Relaxed structures: In4Ga2As5Sb

One point defect at a time was put into In4Ga2As5Sb: Sb-on-Ga antisite (next to 4 As); Sb-on-As antisite (site 1 of 5). The perfect cell has 36 atoms. Its lattice was held, and the atoms relaxed.

A neutral Sb-on-Ga antisite (next to 4 As) in In4Ga2As5Sb (P3m1), 36-atom cell, spin-polarized, relaxed in PBE (VASP):
{"group": "P31m", "cell": {"a": 7.503, "c": 21.223}, "sites": [["As", "1a", 0, 0, 0.16], ["As", "1a", 0, 0, 0.6651], ["As", "2b", "1/3", "2/3", 0.1591], ["As", "2b", "1/3", "2/3", 0.6669], ["As", "3c", 0, 0.329, 0.8353], ["As", "3c", 0, 0.6278, 0.0042], ["As", "3c", 0, 0.6658, 0.4975], ["Ga", "2b", "1/3", "2/3", 0.0423], ["Ga", "3c", 0, 0.6656, 0.3807], ["In", "1a", 0, 0, 0.5396], ["In", "2b", "1/3", "2/3", 0.541], ["In", "3c", 0, 0.3316, 0.7092], ["In", "3c", 0, 0.3363, 0.2025], ["In", "3c", 0, 0.6609, 0.8781], ["Sb", "1a", 0, 0, 0.0326], ["Sb", "3c", 0, 0.3322, 0.3372]]}

A neutral Sb-on-As antisite (site 1 of 5) in In4Ga2As5Sb (P3m1), 36-atom cell, relaxed in PBE (VASP):
{"group": "P31m", "cell": {"a": 7.503, "c": 21.223}, "sites": [["As", "1a", 0, 0, 0.4975], ["As", "2b", "1/3", "2/3", 0.0059], ["As", "2b", "1/3", "2/3", 0.4971], ["As", "3c", 0, 0.3318, 0.6657], ["As", "3c", 0, 0.3357, 0.1593], ["As", "3c", 0, 0.6636, 0.834], ["Ga", "1a", 0, 0, 0.3813], ["Ga", "2b", "1/3", "2/3", 0.3806], ["Ga", "3c", 0, 0.3488, 0.0422], ["In", "1a", 0, 0, 0.8728], ["In", "2b", "1/3", "2/3", 0.879], ["In", "3c", 0, 0.3334, 0.5404], ["In", "3c", 0, 0.6643, 0.7086], ["In", "3c", 0, 0.6677, 0.2022], ["Sb", "1a", 0, 0, 0.0056], ["Sb", "3c", 0, 0.6675, 0.3368]]}
